Hexagonal Sr3PdAl3Ge2 from first principles

Sr3PdAl3Ge2 was built from Ca3PdAl3Ge2 (P-62m) by replacing Ca by Sr.

Method
We optimised the atoms and lattice with plane-wave r2SCAN in our DFT code, keeping the symmetry. For comparison we relaxed it with PBEsol (our DFT code) and the machine-learned potential MACE-MPA-0.

Computing times, on virtual CPUs of a shared Intel Xeon server
Method | k-points | One run
r2SCAN (our DFT code) | 5×5×7 | 96 s on 1 CPU
PBEsol (our DFT code) | 5×5×7 | 55 s on 1 CPU
HLE17 (VASP) | 5×5×7 | not given
r2SCAN+SOC (our DFT code) | 5×5×7 | 3.5 min on 1 CPU
HSE06 (our DFT code) | 5×5×7 | 3.1 min on 4 CPUs
MACE-MPA-0 | n/a | under 1 s on 1 CPU
One run is the wall time to compute the 9-atom cell from scratch, at fixed geometry with those k-points, plus any analysis of its bands, orbitals and charges, which differs between methods.

The resistivity is only the part that phonons cause in a perfect, ordered crystal, by the Boltzmann equation with harmonic phonons and no thermal expansion. In tests, half of 74 compounds measured 1.1 to 2 times r2SCAN's value, or 1.2 to 2.1 times PBEsol's, in part from their defects. A quarter measured more, carbides often several times as much, and a few about a third less than was computed. The mean over directions is the inverse of the mean conductivity, and is near a polycrystal's value.

Properties
Formation energy (eV/atom): r2SCAN gives −0.574, PBEsol gives −0.551, MACE-MPA-0 gives −0.512
Volume per atom (Å³): r2SCAN gives 23.06, PBEsol gives 22.36, MACE-MPA-0 gives 23.65
Resistivity from phonons at 300 K (mean over directions), in μΩ cm: r2SCAN gives 72.0, PBEsol gives 57.4
Bulk modulus (GPa): PBEsol gives 60, MACE-MPA-0 gives 49

It has no band gap in r2SCAN. It has none in HSE06 either.

Stability
At 0 K, r2SCAN finds no imaginary vibration in a supercell of 108 atoms.

Structure
The crystal is hexagonal (P-62m). Its primitive cell in POSCAR format:
Sr3PdAl3Ge2
1.0
7.2231 0 0
-3.6116 6.2554 0
0 0 4.594
Al Sr Ge Pd
3 3 2 1
Direct
0.7756 0 0.5
0.2244 0.2244 0.5
0 0.7756 0.5
0.4235 0 0
0.5765 0.5765 0
0 0.4235 0
0.3333 0.6667 0.5
0.6667 0.3333 0.5
0 0 0